Hexagonal BaZrIr6Si4 from first principles

BaZrIr6Si4 was derived from CaZrRh6Si4 (P6/mmm; itself made from YRu3Si2 by substitution) by replacing Rh by Ir, then replacing Ca by Ba.

How was it computed?
We optimised the atoms and lattice with plane-wave PBE in GPAW, keeping the symmetry. We then ran r2SCAN (Quantum ESPRESSO) on the result. For comparison we relaxed it with the machine-learned potential PET-OMat-S and PBEsol (VASP).

Computing times, on virtual CPUs of a shared server
Method | k-points | One run
PBE (GPAW) | 7×7×4 | 1.8 min on 4 CPUs
PBEsol (VASP) | 7×7×4 | not given
r2SCAN (Quantum ESPRESSO) | 7×7×4 | not given
PET-OMat-S | n/a | under 1 s on 1 CPU
One run is the wall time to compute the 12-atom cell from scratch, at fixed geometry with those k-points, plus any analysis of its bands, orbitals and charges, which differs between methods.

A machine-learned potential finds that this structure, once disturbed, distorts and gains at least 62 meV per atom. The density of states is a broadened average over interpolated bands, and can be 20% or more from the value at the Fermi level itself.

Where are the atoms?
data_BaZrIr6Si4
_symmetry_space_group_name_H-M 'P6/mmm'
_symmetry_Int_Tables_number 191
_cell_length_a 5.595
_cell_length_b 5.595
_cell_length_c 7.441
_cell_angle_alpha 90
_cell_angle_beta 90
_cell_angle_gamma 120
loop_
_atom_site_label
_atom_site_fract_x
_atom_site_fract_y
_atom_site_fract_z
Si1 0.3333 0.6667 0
Si2 0.3333 0.6667 0.5
Ba1 0 0 0.5
Zr1 0 0 0
Ir1 0 0.5 0.2414

What does the calculation predict?
Property | PBE | PET-OMat-S | r2SCAN | PBEsol
Formation energy (eV/atom) | −0.604 | −0.627 | n/a | −0.657
Volume per atom (Å³) | 16.81 | 16.83 | n/a | 16.35
Density of states within 0.4 eV of E_F (states/eV per atom) | 0.38 | n/a | 0.32 | 0.37

It has no band gap in PBE, and the states at the Fermi level are mainly Ir d.

What is known of its stability?
At 0 K, PET-OMat-S finds it unstable, with imaginary vibration at the zone centre (down to 88i cm⁻¹).